Relaxed structures: Sc3Co2Zn

In Sc3Co2Zn, the spins of the Co atoms were started parallel, alternating in sign from one plane of Co to the next, or absent. The atoms, the lattice and the sizes of the moments relaxed in each state.

Sc3Co2Zn (P4/mmm), spins ferromagnetic, relaxed in PBEsol:
{"group": "P4/mmm", "cell": {"a": 3.109, "c": 9.734}, "sites": [["Co", "2h", 0.5, 0.5, 0.1603], ["Sc", "1a", 0, 0, 0], ["Sc", "2g", 0, 0, 0.3131], ["Zn", "1d", 0.5, 0.5, 0.5]]}

Sc3Co2Zn (P4/mmm), spins ferromagnetic, relaxed in r2SCAN:
{"group": "P4/mmm", "cell": {"a": 3.2, "c": 9.734}, "sites": [["Co", "2h", 0.5, 0.5, 0.1644], ["Sc", "1a", 0, 0, 0], ["Sc", "2g", 0, 0, 0.3155], ["Zn", "1d", 0.5, 0.5, 0.5]]}

Sc3Co2Zn (P4/mmm), spins ferromagnetic, relaxed in HSE06:
{"group": "P4/mmm", "cell": {"a": 3.237, "c": 9.921}, "sites": [["Co", "2h", 0.5, 0.5, 0.1654], ["Sc", "1a", 0, 0, 0], ["Sc", "2g", 0, 0, 0.3152], ["Zn", "1d", 0.5, 0.5, 0.5]]}

Sc3Co2Zn (P4/mmm), spins alternating (110) planes, relaxed in PBEsol:
{"group": "P4/mmm", "cell": {"a": 3.103, "c": 9.787}, "sites": [["Co", "2h", 0.5, 0.5, 0.1599], ["Sc", "1a", 0, 0, 0], ["Sc", "2g", 0, 0, 0.3114], ["Zn", "1d", 0.5, 0.5, 0.5]]}

Sc3Co2Zn (P4/mmm), spins alternating (110) planes, relaxed in HSE06 (doubtful):
{"group": "P4/mmm", "cell": {"a": 3.264, "c": 9.893}, "sites": [["Co", "2h", 0.5, 0.5, 0.1658], ["Sc", "1a", 0, 0, 0], ["Sc", "2g", 0, 0, 0.3205], ["Zn", "1d", 0.5, 0.5, 0.5]]}

Sc3Co2Zn (P4/mmm), no spin, relaxed in PBEsol:
{"group": "P4/mmm", "cell": {"a": 3.105, "c": 9.742}, "sites": [["Co", "2h", 0.5, 0.5, 0.16], ["Sc", "1a", 0, 0, 0], ["Sc", "2g", 0, 0, 0.313], ["Zn", "1d", 0.5, 0.5, 0.5]]}

Sc3Co2Zn (P4/mmm), no spin, relaxed in r2SCAN:
{"group": "P4/mmm", "cell": {"a": 3.122, "c": 9.884}, "sites": [["Co", "2h", 0.5, 0.5, 0.1596], ["Sc", "1a", 0, 0, 0], ["Sc", "2g", 0, 0, 0.3139], ["Zn", "1d", 0.5, 0.5, 0.5]]}

Sc3Co2Zn (P4/mmm), no spin, relaxed in HSE06:
{"group": "P4/mmm", "cell": {"a": 3.106, "c": 10.071}, "sites": [["Co", "2h", 0.5, 0.5, 0.1571], ["Sc", "1a", 0, 0, 0], ["Sc", "2g", 0, 0, 0.3099], ["Zn", "1d", 0.5, 0.5, 0.5]]}
